Relaxed structures: ZnO

In ZnO, a fraction x of the Zn atoms was replaced by Mg. Every composition used one cell of 8 atoms with 4 of these sites, and the atoms and the lattice relaxed.

MgZn3O4 (Pm-3m), relaxed in r2SCAN (our DFT code):
{"group": "Pm-3m", "cell": {"a": 4.254}, "sites": [["Mg", "1a", 0, 0, 0], ["O", "1b", 0.5, 0.5, 0.5], ["O", "3d", 0, 0, 0.5], ["Zn", "3c", 0, 0.5, 0.5]]}

MgZnO2 (P4/mmm), relaxed in PBEsol+U (Quantum ESPRESSO):
{"group": "P4/mmm", "cell": {"a": 3.004, "c": 4.242}, "sites": [["Mg", "1a", 0, 0, 0], ["O", "1b", 0, 0, 0.5], ["O", "1c", 0.5, 0.5, 0], ["Zn", "1d", 0.5, 0.5, 0.5]]}
